Monoclinic Pt2Pd3RuSi3 from first principles

Pt2Pd3RuSi3 was modelled from Pt2Pd3NiSi3 (Pm; itself made from Pt2Si by substitution) by replacing Ni by Ru.

Structure relaxed by PBEsol in the program VASP. Relaxed separately: the machine-learned potential PET-OMat-S.

Computing times, on virtual CPUs of a shared server
Method | k-points | One run
PBEsol (VASP) | 6×10×6 | 2.6 min on 2 CPUs
PET-OMat-S | n/a | under 1 s on 1 CPU
One run is the wall time to compute the 9-atom cell from scratch, at fixed geometry with those k-points, plus any analysis of its bands, orbitals and charges, which differs between methods.

The density of states is a broadened average over interpolated bands, and can be 20% or more from the value at the Fermi level itself.

Formation energy (eV/atom): PBEsol gives −0.635, PET-OMat-S gives −0.587
Volume per atom (Å³): PBEsol gives 14.14, PET-OMat-S gives 14.63
Bulk modulus (GPa): PET-OMat-S gives 171
Density of states at E_F (states/eV per atom): PBEsol gives 0.41

It has no band gap in PBEsol, and the states at the Fermi level are mainly Ru d, Pd d and Pt d.

At 0 K, PET-OMat-S finds no imaginary vibration in a supercell of 72 atoms.

{"space_group": "Pm (No. 6)", "abc_angstrom": [6.144, 3.648, 6.162], "angles": [90, 112.86, 90], "sites": [["Si", "1a", 0.3302, 0, 0.6306], ["Si", "1a", 0.6328, 0, 0.3294], ["Si", "1b", 0.0048, 0.5, 0.0052], ["Ru", "1b", 0.3812, 0.5, 0.3837], ["Pd", "1b", 0.0409, 0.5, 0.6187], ["Pd", "1a", 0.2604, 0, 0.9788], ["Pd", "1a", 0.7418, 0, 0.742], ["Pt", "1b", 0.6193, 0.5, 0.0506], ["Pt", "1a", 0.9887, 0, 0.261]]}